Magnetic moments of Gd4Ti3O12 (R-3)

The starting structure is that of La4Ti3O12 (R-3), with La replaced by Gd.

VASP relaxed the atoms and the lattice in PBE+U, with PBE PAW potentials (O, Ti_pv, Gd), a 520 eV cutoff, Gaussian smearing of 0.05 eV, U = 6 eV on Gd f and 5×5×5 k-points along the computed cell's own vectors. The spins are collinear and spin–orbit coupling is left out, so no moment has an orbital part. An atom's moment is the part within a sphere round it, so the atoms' moments needn't add up to the cell's. In a test, a search of spin orders like the one below ended with antiparallel spins for three in four known antiferromagnets, and with parallel ones for seven in eight ferromagnets.

Computing times, on virtual CPUs of a shared Intel Xeon server
Method | k-points | Work | Runs | Total CPU time
PBE+U (VASP) | 5×5×5 | 1 cell of 19 atoms, relaxed | 4 | 6.5 h
A total includes any relaxation, mostly from another method's geometry, and further runs for band edges, spin states, other properties or references, whose cells and meshes can differ.

The PBE+U formation energy is against the pure elements, each relaxed by the same method. It includes the fitted corrections of Wang et al. (2021) that the Materials Project uses: −0.687 eV for each O. In a test on known compounds, such values lay typically 0.05 eV per atom from measured enthalpies, and over 0.18 in one case of ten. It doesn't show whether the crystal is stable against other compounds.

Net spin moment of the 19-atom cell: PBE+U gives 28.00 μB
Formation energy: PBE+U gives −3.713 eV/atom
Volume: PBE+U gives 11.85 Å³ per atom

In PBE+U the state given has parallel spins, and a gap at the computed k-points. Its spins started with sizes of 0.6 μB on Ti and 7 μB on Gd. The crystal was first relaxed from a start with parallel spins, and two other patterns of signs were then tried at that geometry. The first state is the one given. The nearest other had antiparallel spins that cancel, and lay within 1 meV per atom of Gd of it, above or below. So small a difference leaves the true order open. The relaxation kept the symmetry of the atoms and their starting spins. Any distortions of under 0.02 Å were then averaged out.

The crystal is trigonal (R-3). Its 19-atom cell in JSON:
{"lattice_angstrom": [[2.7547, 4.7714, 0.0], [-2.7547, 4.7714, 0.0], [0.0, -3.1809, 8.5626]], "species": ["O", "O", "O", "O", "O", "O", "O", "O", "O", "O", "O", "O", "Ti", "Ti", "Ti", "Gd", "Gd", "Gd", "Gd"], "fractional": [[0.2824, 0.8891, 0.6318], [0.4603, 0.2824, 0.6318], [0.8891, 0.4603, 0.6318], [0.7176, 0.1109, 0.3682], [0.5397, 0.7176, 0.3682], [0.1109, 0.5397, 0.3682], [0.128, 0.7058, 0.1238], [0.2942, 0.7099, 0.8762], [0.7099, 0.872, 0.8762], [0.872, 0.2942, 0.8762], [0.7058, 0.2901, 0.1238], [0.2901, 0.128, 0.1238], [0.0, 0.0, 0.0], [0.576, 0.576, 0.7279], [0.424, 0.424, 0.2721], [0.8618, 0.8618, 0.5852], [0.1383, 0.1383, 0.4148], [0.7152, 0.7152, 0.1457], [0.2848, 0.2848, 0.8543]]}

Spin moments in μB, in the same order of atoms:
PBE+U: −0.02 −0.02 −0.02 −0.02 −0.02 −0.02 −0.01 −0.01 −0.01 −0.01 −0.01 −0.01 0.00 0.00 0.00 6.84 6.84 6.84 6.84